Orthorhombic Ge2InSb3Se8 from first principles

This crystal was derived from Ge2BiSb3Te8 (C222; itself made from GeSb2Te4 by substitution) by replacing Te by Se, then replacing Bi by In.

Structure relaxed by PBEsol in the program GPAW. Also run on that structure: r2SCAN (VASP). Relaxed separately: the machine-learned potential MACE-MPA-0.

Computing times, on virtual CPUs of a shared server
Method | k-points | One run
PBEsol (GPAW) | 5×5×4 | 3.1 min on 8 CPUs
r2SCAN (VASP) | 5×5×4 | not given
MACE-MPA-0 | n/a | under 1 s on 1 CPU
One run is the wall time to compute the 14-atom cell from scratch, at fixed geometry with those k-points, plus any analysis of its bands, orbitals and charges, which differs between methods.

A machine-learned potential finds that this structure, once disturbed, distorts and gains at least 33 meV per atom. The density of states is a broadened average over interpolated bands, and can be 20% or more from the value at the Fermi level itself.

data_Ge2InSb3Se8
_symmetry_space_group_name_H-M 'C222'
_symmetry_Int_Tables_number 21
_cell_length_a 7.944
_cell_length_b 11.064
_cell_length_c 7.959
_cell_angle_alpha 90
_cell_angle_beta 90
_cell_angle_gamma 90
loop_
_atom_site_label
_atom_site_fract_x
_atom_site_fract_y
_atom_site_fract_z
Ge1 0 0 0
Ge2 0 0.5 0.5
Sb1 0.25 0.75 0.2496
Sb2 0 0 0.5
Se1 0.2511 0.0051 0.2478
Se2 0 0.2496 0
Se3 0 0.2542 0.5
In1 0 0.5 0

At 0 K, MACE-MPA-0 finds it unstable, with imaginary vibration at the zone centre (down to 94i cm⁻¹).

Formation energy (eV/atom): PBEsol gives −0.204, MACE-MPA-0 gives −0.204
Volume per atom (Å³): PBEsol gives 24.98, MACE-MPA-0 gives 26.28
Density of states within 0.4 eV of E_F (states/eV per atom): PBEsol gives 0.28, r2SCAN gives 0.21

It has no band gap in PBEsol.